Computed properties of Cs2InSb (Amm2)

This crystal was built from Cs2InP (Amm2) by replacing P by Sb.

Method
We optimised the atoms and lattice with plane-wave HSE06 in VASP, keeping the symmetry. We then ran RPA@r2SCAN (VASP) on the result. For comparison we relaxed it with r2SCAN (VASP).

Computing times, on virtual CPUs of a shared Intel Xeon server
Method | k-points | One run
HSE06 (VASP) | 5×4×4 | 8.9 min on 16 CPUs
r2SCAN (VASP) | 7×6×6 | 4 min on 1 CPU
revTPSS (VASP) | 7×6×6 | 3.8 min on 2 CPUs
SCAN+rVV10 (VASP) | 7×6×6 | 3.1 min on 2 CPUs
PBE0-1/3 (VASP) | 4×3×3 | 1.9 min on 16 CPUs
RPA@r2SCAN (VASP) | n/a | 1.9 h on 16 CPUs
One run is the wall time to compute the 4-atom cell from scratch, at fixed geometry with those k-points, plus any analysis of its bands, orbitals and charges, which differs between methods. Semilocal runs correct the energies, forces and stresses of HSE06 (VASP) and PBE0-1/3 (VASP) for a coarse k-mesh, and a single run's time leaves them out. The RPA's time for a cell covers about twenty starts of its program, on the primitive cell and several k-meshes, which count as one run.

Spin-orbit coupling is left out of the properties listed below, though the crystal holds Sb. The RPA's numerical error is about 5 meV per atom in a crystal with a clear gap and 15 in one without, or at times three times that, so it doesn't resolve smaller differences.

Structure
The crystal is orthorhombic (Amm2). Its primitive cell in extended XYZ format, in Å:
4
Lattice="4.6405 0 0 0 2.9711 7.2621 0 -2.9711 7.2621" pbc="T T T"
Sb 2.32 0 6.107
In 0 0 4.349
Cs 0 0 0.048
Cs 2.32 0 10.244

Stability
At 0 K, PBEsol in the program Quantum ESPRESSO finds no imaginary vibration at the zone centre.

Properties
Property | Method and value
Band gap (eV) | HSE06 gives 0.61, r2SCAN gives 0.39
Formation energy (eV/atom) | HSE06 gives −0.386, r2SCAN gives −0.481, RPA@r2SCAN gives −0.428
Volume per atom (Å³) | HSE06 gives 50.06, r2SCAN gives 49.82
Harmonic-mean hole mass (m_e) | r2SCAN gives 1.07

In HSE06 the gap is direct. PBE0-1/3 typically makes a semiconductor's gap 1.1 eV too wide. The hybrid PBE0-1/3 in the program VASP disagrees on the band gap, giving 1.57 eV. PBEsol+D3(BJ) in the program GPAW disagrees on the volume per atom, giving 43.76 Å³.